Relaxed structures: ZrSe2

In ZrSe2, every Se atom was replaced by S or Te. Each began in the structure of ZrSe2, and the atoms and the lattice relaxed within its symmetry.

ZrS2 (P-3m1), held on the lattice of ZrSe2, relaxed in PBE+D3(BJ) (VASP):
{"group": "P-3m1", "cell": {"a": 3.739, "c": 6.028}, "sites": [["S", "2d", "1/3", "2/3", 0.2356], ["Zr", "1a", 0, 0, 0]]}
